Relaxed structures: KScSn2O6

In KScSn2O6, every Sn atom was replaced by Zr, Nb or Hf. Each began in the structure of KScSn2O6, and the atoms and the lattice relaxed within its symmetry.

KScZr2O6 (Amm2), unstable to distortion according to a learned potential, relaxed in PBE (VASP):
{"group": "Amm2", "cell": {"a": 8.265, "b": 5.75, "c": 6.071}, "sites": [["K", "2a", 0, 0, 0.0153], ["O", "2a", 0, 0, 0.494], ["O", "2b", 0.5, 0, 0.4592], ["O", "8f", 0.288, 0.2273, 0.2105], ["Sc", "2b", 0.5, 0, 0.1385], ["Zr", "4c", 0.2495, 0, 0.5054]]}

KScNb2O6 (Amm2), unstable to distortion according to a learned potential, relaxed in PBE (VASP):
{"group": "Amm2", "cell": {"a": 8.001, "b": 5.574, "c": 5.918}, "sites": [["K", "2a", 0, 0, 0.9846], ["Nb", "4c", 0.2495, 0, 0.4886], ["O", "2a", 0, 0, 0.49], ["O", "2b", 0.5, 0, 0.4787], ["O", "8f", 0.2712, 0.2416, 0.2239], ["Sc", "2b", 0.5, 0, 0.134]]}

KScHf2O6 (Amm2), unstable to distortion according to a learned potential, relaxed in PBE (VASP):
{"group": "Amm2", "cell": {"a": 8.2, "b": 5.704, "c": 5.986}, "sites": [["Hf", "4c", 0.2491, 0, 0.5021], ["K", "2a", 0, 0, 0.0082], ["O", "2a", 0, 0, 0.4961], ["O", "2b", 0.5, 0, 0.4614], ["O", "8f", 0.2861, 0.2288, 0.214], ["Sc", "2b", 0.5, 0, 0.134]]}
